Monoclinic C6H6N2O4Se from first principles

C6H6N2O4Se was derived from C6H6N2O4S (Cc) by replacing S by Se.

We optimised the atoms and lattice with plane-wave HSE06+D3 in VASP, keeping the symmetry. For comparison we relaxed it with r2SCAN+D3(BJ) (our DFT code) and the machine-learned potential SevenNet-0+D3(BJ).

Computing times, on virtual CPUs of a shared AMD EPYC server
Method | k-points | One run
HSE06+D3 (VASP) | 2×2×2 | not given
r2SCAN+D3(BJ) (our DFT code) | 3×3×3 | 1.9 min on 1 CPU
r2SCAN+D4 (our DFT code) | 3×3×3 | 39 s on 1 CPU
r2SCANh (our DFT code) | 2×2×2 | 56 s on 2 CPUs
SevenNet-0+D3(BJ) | n/a | under 1 s on 1 CPU
One run is the wall time to compute the 38-atom cell from scratch, at fixed geometry with those k-points, plus any analysis of its bands, orbitals and charges, which differs between methods. Semilocal runs correct the energies, forces and stresses of HSE06+D3 (VASP) for a coarse k-mesh, and a single run's time leaves them out.

The formation energy's elemental references include diamond-cubic C. HSE06+D3 (VASP): In tests on layered crystals, this functional mostly had a layer's own lattice within 1%, but put the layers 2 to 3% too far apart. The HSE06+D3 k-mesh is coarse, which can put its gap about 0.05 eV off.

Monoclinic, Cc (No. 9), with a = 7.484 Å, b = 14.679 Å, c = 7.381 Å, β = 93.8°
H 4a (0.330, 0.7386, 0.230), 4a (0.057, 0.2244, 0.247), 4a (0.260, 0.1065, 0.972), 4a (0.067, 0.6649, 0.035), 4a (0.321, 0.5582, 0.080), 4a (0.271, 0.3919, 0.045)
C 4a (0.487, 0.0935, 0.501), 4a (0.345, 0.0331, 0.481), 4a (0.372, 0.0599, 0.990), 4a (0.045, 0.5922, 0.026), 4a (0.188, 0.5324, 0.050), 4a (0.160, 0.4389, 0.034)
N 4a (0.161, 0.0647, 0.460), 4a (0.441, 0.7183, 0.166)
O 4a (0.124, 0.1343, 0.541), 4a (0.054, 0.0193, 0.365), 4a (0.165, 0.2464, 0.904), 4a (0.305, 0.2468, 0.316)
Se 4a (0.469, 0.2232, 0.461)

Method | Band gap (eV) | Formation energy (eV/atom) | Volume per atom (Å³) | Bulk modulus (GPa)
HSE06+D3 | 3.91 | n/a | 10.65 | n/a
r2SCAN+D3(BJ) | 2.93 | −0.120 | 10.45 | n/a
SevenNet-0+D3(BJ) | n/a | −0.173 | 10.76 | 15

In HSE06+D3 the gap is direct; the valence edge is mainly C p; the conduction edge is mainly O p, C p and N p.

At 0 K, rVV10 in our DFT code finds no imaginary vibration at the zone centre.